Ba4Pt8AsP3 (C222)

This crystal was modelled from BaPt2P (I41/amd) by replacing 25% of the P by As in an ordered pattern.

How was it computed?
The geometry is from r2SCAN (our DFT code, 500 eV cutoff) under symmetry constraints. Values from the hybrid HSE06 (our DFT code) and PBEsol (our DFT code) follow a separate relaxation.

Computing times, on virtual CPUs of a shared AMD EPYC server
Method | k-points | One run
r2SCAN (our DFT code) | 5×5×5 | 2 min on 2 CPUs
PBEsol (our DFT code) | 5×5×5 | 2.5 min on 1 CPU
OFR2 (VASP) | 5×5×5 | not given
r2SCAN+D3(BJ) (our DFT code) | 5×5×5 | 2.3 min on 2 CPUs
HSE06 (our DFT code) | 5×5×5 | 75 s on 16 CPUs
One run is the wall time to compute the 16-atom cell from scratch, at fixed geometry with those k-points, plus any analysis of its bands, orbitals and charges, which differs between methods.

The formation energy's elemental references include orthorhombic P. HSE06 tends to make a metal's bands too wide and its moments too large, so a GGA is often nearer to measurement. The density of states is a broadened average over interpolated bands, and can be 20% or more from the value at the Fermi level itself.

What does the calculation predict?
Property | r2SCAN | HSE06 | PBEsol
Formation energy (eV/atom) | −1.017 | −1.052 | −0.838
Volume per atom (Å³) | 26.54 | 26.57 | 26.04
Density of states within 0.4 eV of E_F (states/eV per atom) | 0.34 | 0.27 | 0.39

It has no band gap in r2SCAN, and the states at the Fermi level are mainly Pt d and P p. It has none in HSE06 either.

What is known of its stability?
At 0 K, the machine-learned potential PET-MAD-S 1.6 finds no imaginary vibration at the zone centre. Its r2SCAN energy of mixing from BaPt2P and BaPt2As in the I41/amd structure is −4 meV/atom.

Where are the atoms?
The crystal is orthorhombic (C222). Its primitive cell in POSCAR format:
Ba4Pt8AsP3
1.0
-7.4171 0 0
0 0 -7.4232
0 -7.712 3.7116
As P Ba Pt
1 3 4 8
Direct
0 0 0
0.5 0.5 0
0.2604 0 0.5
0.7396 0.5 0.5
0.254 0.5 0.5
0.746 0 0.5
0.5 0 0
0 0.5 0
0.3778 0.7514 0.2467
0.8721 0.2543 0.2664
0.1279 0.9879 0.7336
0.6222 0.5047 0.7533
0.1279 0.0121 0.2664
0.6222 0.4953 0.2467
0.3778 0.2486 0.7533
0.8721 0.7457 0.7336